Relaxed structures: TiSn2NbSe8

Biaxial strain was applied to TiSn2NbSe8 in the (0001) plane. Positive strain is tensile. The atoms and the rest of the lattice relaxed, so that the only stress is the imposed one.

TiSn2NbSe8 (P3m1), relaxed in r2SCAN+rVV10:
{"group": "P3m1", "cell": {"a": 3.686, "c": 24.757}, "sites": [["Nb", "1a", 0, 0, 0.4958], ["Se", "1b", "1/3", "2/3", 0.0703], ["Se", "1b", "1/3", "2/3", 0.3128], ["Se", "1b", "1/3", "2/3", 0.5589], ["Se", "1b", "1/3", "2/3", 0.8112], ["Se", "1c", "2/3", "1/3", 0.1946], ["Se", "1c", "2/3", "1/3", 0.4328], ["Se", "1c", "2/3", "1/3", 0.6801], ["Se", "1c", "2/3", "1/3", 0.9393], ["Sn", "1a", 0, 0, 0.0048], ["Sn", "1a", 0, 0, 0.7457], ["Ti", "1a", 0, 0, 0.2536]]}

TiSn2NbSe8 (P3m1), -1% biaxial strain in the (0001) plane, relaxed in r2SCAN+D3(BJ):
{"group": "P3m1", "cell": {"a": 3.646, "c": 24.83}, "sites": [["Nb", "1a", 0, 0, 0.4956], ["Se", "1b", "1/3", "2/3", 0.0706], ["Se", "1b", "1/3", "2/3", 0.3133], ["Se", "1b", "1/3", "2/3", 0.5591], ["Se", "1b", "1/3", "2/3", 0.8114], ["Se", "1c", "2/3", "1/3", 0.1944], ["Se", "1c", "2/3", "1/3", 0.4322], ["Se", "1c", "2/3", "1/3", 0.6799], ["Se", "1c", "2/3", "1/3", 0.9392], ["Sn", "1a", 0, 0, 0.005], ["Sn", "1a", 0, 0, 0.7457], ["Ti", "1a", 0, 0, 0.2537]]}

TiSn2NbSe8 (P3m1), -1% biaxial strain in the (0001) plane, relaxed in rVV10:
{"group": "P3m1", "cell": {"a": 3.715, "c": 24.752}, "sites": [["Nb", "1a", 0, 0, 0.4961], ["Se", "1b", "1/3", "2/3", 0.0724], ["Se", "1b", "1/3", "2/3", 0.3137], ["Se", "1b", "1/3", "2/3", 0.5607], ["Se", "1b", "1/3", "2/3", 0.8138], ["Se", "1c", "2/3", "1/3", 0.1928], ["Se", "1c", "2/3", "1/3", 0.4316], ["Se", "1c", "2/3", "1/3", 0.6782], ["Se", "1c", "2/3", "1/3", 0.9368], ["Sn", "1a", 0, 0, 0.0046], ["Sn", "1a", 0, 0, 0.7461], ["Ti", "1a", 0, 0, 0.2531]]}

TiSn2NbSe8 (P3m1), -1% biaxial strain in the (0001) plane, relaxed in r2SCAN+rVV10:
{"group": "P3m1", "cell": {"a": 3.649, "c": 24.916}, "sites": [["Nb", "1a", 0, 0, 0.4958], ["Se", "1b", "1/3", "2/3", 0.0703], ["Se", "1b", "1/3", "2/3", 0.3131], ["Se", "1b", "1/3", "2/3", 0.5592], ["Se", "1b", "1/3", "2/3", 0.8112], ["Se", "1c", "2/3", "1/3", 0.1944], ["Se", "1c", "2/3", "1/3", 0.4325], ["Se", "1c", "2/3", "1/3", 0.6801], ["Se", "1c", "2/3", "1/3", 0.9392], ["Sn", "1a", 0, 0, 0.0048], ["Sn", "1a", 0, 0, 0.7457], ["Ti", "1a", 0, 0, 0.2536]]}

TiSn2NbSe8 (P3m1), -1% biaxial strain in the (0001) plane, relaxed in HSE06+D3(BJ):
{"group": "P3m1", "cell": {"a": 3.585, "c": 23.864}, "sites": [["Nb", "1a", 0, 0, 0.4959], ["Se", "1b", "1/3", "2/3", 0.0731], ["Se", "1b", "1/3", "2/3", 0.3161], ["Se", "1b", "1/3", "2/3", 0.5622], ["Se", "1b", "1/3", "2/3", 0.8136], ["Se", "1c", "2/3", "1/3", 0.1921], ["Se", "1c", "2/3", "1/3", 0.4297], ["Se", "1c", "2/3", "1/3", 0.6768], ["Se", "1c", "2/3", "1/3", 0.9364], ["Sn", "1a", 0, 0, 0.0048], ["Sn", "1a", 0, 0, 0.7453], ["Ti", "1a", 0, 0, 0.2541]]}

TiSn2NbSe8 (P3m1), -2% biaxial strain in the (0001) plane, relaxed in r2SCAN+D3(BJ):
{"group": "P3m1", "cell": {"a": 3.609, "c": 24.978}, "sites": [["Nb", "1a", 0, 0, 0.4956], ["Se", "1b", "1/3", "2/3", 0.0706], ["Se", "1b", "1/3", "2/3", 0.3136], ["Se", "1b", "1/3", "2/3", 0.5594], ["Se", "1b", "1/3", "2/3", 0.8115], ["Se", "1c", "2/3", "1/3", 0.1941], ["Se", "1c", "2/3", "1/3", 0.432], ["Se", "1c", "2/3", "1/3", 0.6798], ["Se", "1c", "2/3", "1/3", 0.9391], ["Sn", "1a", 0, 0, 0.0049], ["Sn", "1a", 0, 0, 0.7457], ["Ti", "1a", 0, 0, 0.2537]]}

TiSn2NbSe8 (P3m1), -2% biaxial strain in the (0001) plane, relaxed in rVV10:
{"group": "P3m1", "cell": {"a": 3.678, "c": 24.936}, "sites": [["Nb", "1a", 0, 0, 0.4961], ["Se", "1b", "1/3", "2/3", 0.0724], ["Se", "1b", "1/3", "2/3", 0.314], ["Se", "1b", "1/3", "2/3", 0.5609], ["Se", "1b", "1/3", "2/3", 0.8138], ["Se", "1c", "2/3", "1/3", 0.1927], ["Se", "1c", "2/3", "1/3", 0.4314], ["Se", "1c", "2/3", "1/3", 0.6782], ["Se", "1c", "2/3", "1/3", 0.9368], ["Sn", "1a", 0, 0, 0.0046], ["Sn", "1a", 0, 0, 0.7461], ["Ti", "1a", 0, 0, 0.2531]]}

TiSn2NbSe8 (P3m1), -2% biaxial strain in the (0001) plane, relaxed in r2SCAN+rVV10:
{"group": "P3m1", "cell": {"a": 3.612, "c": 25.073}, "sites": [["Nb", "1a", 0, 0, 0.4958], ["Se", "1b", "1/3", "2/3", 0.0703], ["Se", "1b", "1/3", "2/3", 0.3134], ["Se", "1b", "1/3", "2/3", 0.5594], ["Se", "1b", "1/3", "2/3", 0.8113], ["Se", "1c", "2/3", "1/3", 0.1941], ["Se", "1c", "2/3", "1/3", 0.4323], ["Se", "1c", "2/3", "1/3", 0.6801], ["Se", "1c", "2/3", "1/3", 0.9391], ["Sn", "1a", 0, 0, 0.0047], ["Sn", "1a", 0, 0, 0.7458], ["Ti", "1a", 0, 0, 0.2536]]}

TiSn2NbSe8 (P3m1), -2% biaxial strain in the (0001) plane, relaxed in HSE06+D3(BJ):
{"group": "P3m1", "cell": {"a": 3.549, "c": 23.991}, "sites": [["Nb", "1a", 0, 0, 0.4958], ["Se", "1b", "1/3", "2/3", 0.0733], ["Se", "1b", "1/3", "2/3", 0.3164], ["Se", "1b", "1/3", "2/3", 0.5624], ["Se", "1b", "1/3", "2/3", 0.8138], ["Se", "1c", "2/3", "1/3", 0.1919], ["Se", "1c", "2/3", "1/3", 0.4293], ["Se", "1c", "2/3", "1/3", 0.6766], ["Se", "1c", "2/3", "1/3", 0.9363], ["Sn", "1a", 0, 0, 0.0048], ["Sn", "1a", 0, 0, 0.7453], ["Ti", "1a", 0, 0, 0.2541]]}

TiSn2NbSe8 (P3m1), -3% biaxial strain in the (0001) plane, relaxed in r2SCAN+D3(BJ):
{"group": "P3m1", "cell": {"a": 3.572, "c": 25.122}, "sites": [["Nb", "1a", 0, 0, 0.4957], ["Se", "1b", "1/3", "2/3", 0.0706], ["Se", "1b", "1/3", "2/3", 0.3138], ["Se", "1b", "1/3", "2/3", 0.5597], ["Se", "1b", "1/3", "2/3", 0.8116], ["Se", "1c", "2/3", "1/3", 0.1937], ["Se", "1c", "2/3", "1/3", 0.4318], ["Se", "1c", "2/3", "1/3", 0.6798], ["Se", "1c", "2/3", "1/3", 0.9389], ["Sn", "1a", 0, 0, 0.0048], ["Sn", "1a", 0, 0, 0.7458], ["Ti", "1a", 0, 0, 0.2537]]}

TiSn2NbSe8 (P3m1), -3% biaxial strain in the (0001) plane, relaxed in rVV10:
{"group": "P3m1", "cell": {"a": 3.64, "c": 25.112}, "sites": [["Nb", "1a", 0, 0, 0.4961], ["Se", "1b", "1/3", "2/3", 0.0724], ["Se", "1b", "1/3", "2/3", 0.3142], ["Se", "1b", "1/3", "2/3", 0.5611], ["Se", "1b", "1/3", "2/3", 0.8138], ["Se", "1c", "2/3", "1/3", 0.1925], ["Se", "1c", "2/3", "1/3", 0.4312], ["Se", "1c", "2/3", "1/3", 0.6781], ["Se", "1c", "2/3", "1/3", 0.9367], ["Sn", "1a", 0, 0, 0.0046], ["Sn", "1a", 0, 0, 0.746], ["Ti", "1a", 0, 0, 0.2532]]}

TiSn2NbSe8 (P3m1), -3% biaxial strain in the (0001) plane, relaxed in r2SCAN+rVV10:
{"group": "P3m1", "cell": {"a": 3.575, "c": 25.225}, "sites": [["Nb", "1a", 0, 0, 0.4959], ["Se", "1b", "1/3", "2/3", 0.0702], ["Se", "1b", "1/3", "2/3", 0.3136], ["Se", "1b", "1/3", "2/3", 0.5597], ["Se", "1b", "1/3", "2/3", 0.8115], ["Se", "1c", "2/3", "1/3", 0.1938], ["Se", "1c", "2/3", "1/3", 0.4322], ["Se", "1c", "2/3", "1/3", 0.6801], ["Se", "1c", "2/3", "1/3", 0.9389], ["Sn", "1a", 0, 0, 0.0046], ["Sn", "1a", 0, 0, 0.7459], ["Ti", "1a", 0, 0, 0.2536]]}

TiSn2NbSe8 (P3m1), -3% biaxial strain in the (0001) plane, relaxed in HSE06+D3(BJ):
{"group": "P3m1", "cell": {"a": 3.513, "c": 24.115}, "sites": [["Nb", "1a", 0, 0, 0.4958], ["Se", "1b", "1/3", "2/3", 0.0735], ["Se", "1b", "1/3", "2/3", 0.3166], ["Se", "1b", "1/3", "2/3", 0.5627], ["Se", "1b", "1/3", "2/3", 0.814], ["Se", "1c", "2/3", "1/3", 0.1916], ["Se", "1c", "2/3", "1/3", 0.429], ["Se", "1c", "2/3", "1/3", 0.6765], ["Se", "1c", "2/3", "1/3", 0.9361], ["Sn", "1a", 0, 0, 0.0048], ["Sn", "1a", 0, 0, 0.7453], ["Ti", "1a", 0, 0, 0.254]]}

TiSn2NbSe8 (P3m1), -3% biaxial strain in the (0001) plane, other dimensions held, relaxed in r2SCAN+D3(BJ):
{"group": "P3m1", "cell": {"a": 3.572, "c": 24.682}, "sites": [["Nb", "1a", 0, 0, 0.4958], ["Se", "1b", "1/3", "2/3", 0.0715], ["Se", "1b", "1/3", "2/3", 0.3144], ["Se", "1b", "1/3", "2/3", 0.5608], ["Se", "1b", "1/3", "2/3", 0.813], ["Se", "1c", "2/3", "1/3", 0.1926], ["Se", "1c", "2/3", "1/3", 0.4309], ["Se", "1c", "2/3", "1/3", 0.6791], ["Se", "1c", "2/3", "1/3", 0.9377], ["Sn", "1a", 0, 0, 0.0046], ["Sn", "1a", 0, 0, 0.7461], ["Ti", "1a", 0, 0, 0.2534]]}

TiSn2NbSe8 (P3m1), -3% biaxial strain in the (0001) plane, other dimensions held, relaxed in rVV10:
{"group": "P3m1", "cell": {"a": 3.64, "c": 24.56}, "sites": [["Nb", "1a", 0, 0, 0.4961], ["Se", "1b", "1/3", "2/3", 0.0735], ["Se", "1b", "1/3", "2/3", 0.315], ["Se", "1b", "1/3", "2/3", 0.5623], ["Se", "1b", "1/3", "2/3", 0.8155], ["Se", "1c", "2/3", "1/3", 0.1912], ["Se", "1c", "2/3", "1/3", 0.43], ["Se", "1c", "2/3", "1/3", 0.6773], ["Se", "1c", "2/3", "1/3", 0.9352], ["Sn", "1a", 0, 0, 0.0044], ["Sn", "1a", 0, 0, 0.7465], ["Ti", "1a", 0, 0, 0.2529]]}

TiSn2NbSe8 (P3m1), -3% biaxial strain in the (0001) plane, other dimensions held, relaxed in r2SCAN+rVV10:
{"group": "P3m1", "cell": {"a": 3.575, "c": 24.756}, "sites": [["Nb", "1a", 0, 0, 0.496], ["Se", "1b", "1/3", "2/3", 0.0712], ["Se", "1b", "1/3", "2/3", 0.3143], ["Se", "1b", "1/3", "2/3", 0.5609], ["Se", "1b", "1/3", "2/3", 0.8129], ["Se", "1c", "2/3", "1/3", 0.1926], ["Se", "1c", "2/3", "1/3", 0.4312], ["Se", "1c", "2/3", "1/3", 0.6793], ["Se", "1c", "2/3", "1/3", 0.9377], ["Sn", "1a", 0, 0, 0.0045], ["Sn", "1a", 0, 0, 0.7462], ["Ti", "1a", 0, 0, 0.2533]]}

TiSn2NbSe8 (P3m1), -3% biaxial strain in the (0001) plane, other dimensions held, relaxed in HSE06+D3(BJ):
{"group": "P3m1", "cell": {"a": 3.513, "c": 23.734}, "sites": [["Nb", "1a", 0, 0, 0.4959], ["Se", "1b", "1/3", "2/3", 0.0742], ["Se", "1b", "1/3", "2/3", 0.3171], ["Se", "1b", "1/3", "2/3", 0.5637], ["Se", "1b", "1/3", "2/3", 0.8152], ["Se", "1c", "2/3", "1/3", 0.1905], ["Se", "1c", "2/3", "1/3", 0.4283], ["Se", "1c", "2/3", "1/3", 0.6759], ["Se", "1c", "2/3", "1/3", 0.935], ["Sn", "1a", 0, 0, 0.0047], ["Sn", "1a", 0, 0, 0.7456], ["Ti", "1a", 0, 0, 0.2538]]}
